Relaxed structures: Ta8CrMo11C8N12

A second Cr atom was put on Mo sites at different distances from the first, in Cr-doped Ta2Mo3C2N3. All runs used one cell of 40 atoms, in which the atoms and the lattice relaxed.

Ta8CrMo11C8N12 (P3m1), relaxed in r2SCAN:
{"group": "P3m1", "cell": {"a": 5.827, "c": 14.17}, "sites": [["C", "1b", "1/3", "2/3", 0.107], ["C", "1b", "1/3", "2/3", 0.7031], ["C", "3d", 0.3289, 0.1644, 0.1084], ["C", "3d", 0.3332, 0.1666, 0.703], ["Cr", "1a", 0, 0, 0.1997], ["Mo", "1a", 0, 0, 0.3953], ["Mo", "1a", 0, 0, 0.7992], ["Mo", "3d", 0.0001, 0.5001, 0.2012], ["Mo", "3d", 0.5, 0, 0.7992], ["Mo", "3d", 0.5009, 0.0019, 0.3972], ["N", "1b", "1/3", "2/3", 0.3008], ["N", "1b", "1/3", "2/3", 0.4936], ["N", "1b", "1/3", "2/3", 0.8978], ["N", "3d", 0.3292, 0.1646, 0.3], ["N", "3d", 0.3328, 0.1664, 0.4931], ["N", "3d", 0.3329, 0.1664, 0.898], ["Ta", "1a", 0, 0, 0.0028], ["Ta", "1a", 0, 0, 0.5985], ["Ta", "3d", 0.0001, 0.5001, 0.5986], ["Ta", "3d", 0.5, 0, 0.0019]]}

Ta8CrMo11C8N12 (P3m1), relaxed in PBEsol:
{"group": "P3m1", "cell": {"a": 5.794, "c": 14.102}, "sites": [["C", "1b", "1/3", "2/3", 0.107], ["C", "1b", "1/3", "2/3", 0.7032], ["C", "3d", 0.3284, 0.1642, 0.1085], ["C", "3d", 0.3332, 0.1666, 0.7031], ["Cr", "1a", 0, 0, 0.2003], ["Mo", "1a", 0, 0, 0.3952], ["Mo", "1a", 0, 0, 0.7995], ["Mo", "3d", 0, 0.5, 0.7994], ["Mo", "3d", 0.0001, 0.5001, 0.2017], ["Mo", "3d", 0.5009, 0.0018, 0.3972], ["N", "1b", "1/3", "2/3", 0.3006], ["N", "1b", "1/3", "2/3", 0.4936], ["N", "1b", "1/3", "2/3", 0.8978], ["N", "3d", 0.3289, 0.1644, 0.2997], ["N", "3d", 0.3329, 0.1665, 0.898], ["N", "3d", 0.3329, 0.1665, 0.4931], ["Ta", "1a", 0, 0, 0.0026], ["Ta", "1a", 0, 0, 0.5981], ["Ta", "3d", 0.0001, 0.5, 0.5983], ["Ta", "3d", 0.5, 0, 0.0019]]}

Ta4CrMo5C4N6 (P3m1), close pair, spin-polarized, relaxed in r2SCAN:
{"group": "P3m1", "cell": {"a": 5.819, "c": 14.177}, "sites": [["C", "1b", "1/3", "2/3", 0.1076], ["C", "1b", "1/3", "2/3", 0.7047], ["C", "3d", 0.3298, 0.1649, 0.1081], ["C", "3d", 0.3322, 0.1661, 0.7035], ["Cr", "1a", 0, 0, 0.1972], ["Cr", "1a", 0, 0, 0.3832], ["Mo", "1a", 0, 0, 0.7985], ["Mo", "3d", 0.0002, 0.5001, 0.799], ["Mo", "3d", 0.5005, 0.0011, 0.2017], ["Mo", "3d", 0.5008, 0.0015, 0.3983], ["N", "1b", "1/3", "2/3", 0.3028], ["N", "1b", "1/3", "2/3", 0.4933], ["N", "1b", "1/3", "2/3", 0.8978], ["N", "3d", 0.3311, 0.1656, 0.3014], ["N", "3d", 0.3328, 0.1664, 0.8975], ["N", "3d", 0.3413, 0.1707, 0.4965], ["Ta", "1a", 0, 0, 0.0021], ["Ta", "1a", 0, 0, 0.5937], ["Ta", "3d", 0.0001, 0.5, 0.002], ["Ta", "3d", 0.5012, 0.0025, 0.5984]]}

Ta4CrMo5C4N6 (P3m1), close pair, spin-polarized, relaxed in PBEsol:
{"group": "P3m1", "cell": {"a": 5.779, "c": 14.06}, "sites": [["C", "1b", "1/3", "2/3", 0.1076], ["C", "1b", "1/3", "2/3", 0.7031], ["C", "3d", 0.3284, 0.1642, 0.1093], ["C", "3d", 0.3326, 0.1663, 0.7025], ["Cr", "1a", 0, 0, 0.2027], ["Cr", "1a", 0, 0, 0.3936], ["Mo", "1a", 0, 0, 0.7989], ["Mo", "3d", 0, 0.5, 0.799], ["Mo", "3d", 0.5003, 0.0006, 0.3971], ["Mo", "3d", 0.5006, 0.0012, 0.2027], ["N", "1b", "1/3", "2/3", 0.302], ["N", "1b", "1/3", "2/3", 0.4928], ["N", "1b", "1/3", "2/3", 0.8976], ["N", "3d", 0.324, 0.162, 0.3008], ["N", "3d", 0.3327, 0.1664, 0.8977], ["N", "3d", 0.3329, 0.1664, 0.4927], ["Ta", "1a", 0, 0, 0.0029], ["Ta", "1a", 0, 0, 0.595], ["Ta", "3d", 0.0002, 0.5001, 0.0023], ["Ta", "3d", 0.5004, 0.0007, 0.5972]]}

Ta4CrMo5C4N6 (Cm), middle pair, spin-polarized, relaxed in r2SCAN:
{"group": "Cm", "cell": {"a": 10.089, "b": 5.813, "c": 14.155, "beta": 90.0}, "sites": [["C", "2a", 0.0019, 0.5, 0.1088], ["C", "2a", 0.4992, 0.5, 0.1071], ["C", "2a", 0.4996, 0.5, 0.7034], ["C", "2a", 0.4997, 0, 0.7037], ["C", "4b", 0.2481, 0.253, 0.109], ["C", "4b", 0.2493, 0.2497, 0.7032], ["Cr", "2a", 0.1679, 0.5, 0.2002], ["Cr", "2a", 0.1894, 0, 0.3987], ["Mo", "2a", 0.1655, 0, 0.2035], ["Mo", "2a", 0.1659, 0.5, 0.799], ["Mo", "2a", 0.166, 0, 0.7988], ["Mo", "2a", 0.166, 0.5, 0.3952], ["Mo", "4b", 0.415, 0.2508, 0.2015], ["Mo", "4b", 0.416, 0.2499, 0.7991], ["Mo", "4b", 0.4185, 0.2499, 0.397], ["N", "2a", 0.0005, 0.5, 0.4921], ["N", "2a", 0.0014, 0.5, 0.3009], ["N", "2a", 0.497, 0.5, 0.2975], ["N", "2a", 0.4975, 0.5, 0.4966], ["N", "2a", 0.4994, 0.5, 0.8976], ["N", "2a", 0.4995, 0, 0.8979], ["N", "4b", 0.2485, 0.2547, 0.2995], ["N", "4b", 0.249, 0.2501, 0.8978], ["N", "4b", 0.2506, 0.2511, 0.4929], ["Ta", "2a", 0.1656, 0, 0.596], ["Ta", "2a", 0.1658, 0.5, 0.0031], ["Ta", "2a", 0.1658, 0, 0.0022], ["Ta", "2a", 0.1666, 0.5, 0.5976], ["Ta", "4b", 0.4157, 0.2515, 0.5979], ["Ta", "4b", 0.416, 0.2498, 0.0021]]}

Ta4CrMo5C4N6 (Cm), middle pair, spin-polarized, relaxed in PBEsol:
{"group": "Cm", "cell": {"a": 10.013, "b": 5.778, "c": 14.054, "beta": 90.02}, "sites": [["C", "2a", 0, 0.5, 0.8921], ["C", "2a", 0.0001, 0, 0.2973], ["C", "2a", 0.0003, 0.5, 0.2975], ["C", "2a", 0.0024, 0, 0.891], ["C", "4b", 0.2485, 0.2464, 0.8905], ["C", "4b", 0.2498, 0.2503, 0.2976], ["Cr", "2a", 0.1674, 0, 0.7985], ["Cr", "2a", 0.1691, 0.5, 0.6019], ["Mo", "2a", 0.1664, 0, 0.605], ["Mo", "2a", 0.1665, 0.5, 0.7956], ["Mo", "2a", 0.1666, 0, 0.201], ["Mo", "2a", 0.1666, 0.5, 0.201], ["Mo", "4b", 0.416, 0.249, 0.7974], ["Mo", "4b", 0.4166, 0.2515, 0.603], ["Mo", "4b", 0.4166, 0.25, 0.201], ["N", "2a", 0, 0.5, 0.1024], ["N", "2a", 0.0002, 0, 0.1022], ["N", "2a", 0.0003, 0, 0.5079], ["N", "2a", 0.0011, 0.5, 0.5075], ["N", "2a", 0.0012, 0.5, 0.6983], ["N", "2a", 0.0022, 0, 0.6995], ["N", "4b", 0.2481, 0.2491, 0.6992], ["N", "4b", 0.2495, 0.2516, 0.5083], ["N", "4b", 0.2498, 0.2498, 0.1022], ["Ta", "2a", 0.1665, 0, 0.9969], ["Ta", "2a", 0.1665, 0.5, 0.9976], ["Ta", "2a", 0.1667, 0.5, 0.4044], ["Ta", "2a", 0.1669, 0, 0.4031], ["Ta", "4b", 0.4166, 0.2501, 0.9976], ["Ta", "4b", 0.4166, 0.2496, 0.4029]]}

Ta4CrMo5C4N6 (P3m1), far pair, relaxed in r2SCAN:
{"group": "P3m1", "cell": {"a": 5.811, "c": 14.128}, "sites": [["C", "1b", "1/3", "2/3", 0.1065], ["C", "1b", "1/3", "2/3", 0.7039], ["C", "3d", 0.3278, 0.1639, 0.1077], ["C", "3d", 0.3289, 0.1645, 0.7052], ["Cr", "1a", 0, 0, 0.1991], ["Cr", "1a", 0, 0, 0.7985], ["Mo", "1a", 0, 0, 0.3958], ["Mo", "3d", 0, 0.5, 0.2007], ["Mo", "3d", 0.5002, 0.0004, 0.7993], ["Mo", "3d", 0.501, 0.002, 0.3977], ["N", "1b", "1/3", "2/3", 0.3008], ["N", "1b", "1/3", "2/3", 0.4942], ["N", "1b", "1/3", "2/3", 0.8973], ["N", "3d", 0.329, 0.1645, 0.3], ["N", "3d", 0.3298, 0.1649, 0.8965], ["N", "3d", 0.3323, 0.1661, 0.4938], ["Ta", "1a", 0, 0, 0.6008], ["Ta", "1a", 0, 0, 0.9996], ["Ta", "3d", 0.0002, 0.5001, 0.5997], ["Ta", "3d", 0.5001, 0.0002, 0.0008]]}

Ta4CrMo5C4N6 (P3m1), far pair, relaxed in PBEsol:
{"group": "P3m1", "cell": {"a": 5.777, "c": 14.06}, "sites": [["C", "1b", "1/3", "2/3", 0.1064], ["C", "1b", "1/3", "2/3", 0.7039], ["C", "3d", 0.3274, 0.1637, 0.1076], ["C", "3d", 0.3283, 0.1642, 0.7052], ["Cr", "1a", 0, 0, 0.1998], ["Cr", "1a", 0, 0, 0.7988], ["Mo", "1a", 0, 0, 0.3957], ["Mo", "3d", 0, 0.5, 0.2012], ["Mo", "3d", 0.5002, 0.0003, 0.7996], ["Mo", "3d", 0.5009, 0.0018, 0.3976], ["N", "1b", "1/3", "2/3", 0.3006], ["N", "1b", "1/3", "2/3", 0.4943], ["N", "1b", "1/3", "2/3", 0.8973], ["N", "3d", 0.3287, 0.1644, 0.2996], ["N", "3d", 0.3295, 0.1648, 0.8963], ["N", "3d", 0.3325, 0.1663, 0.4939], ["Ta", "1a", 0, 0, 0.6002], ["Ta", "1a", 0, 0, 0.9996], ["Ta", "3d", 0.0002, 0.5001, 0.5994], ["Ta", "3d", 0.5001, 0.0002, 0.0008]]}
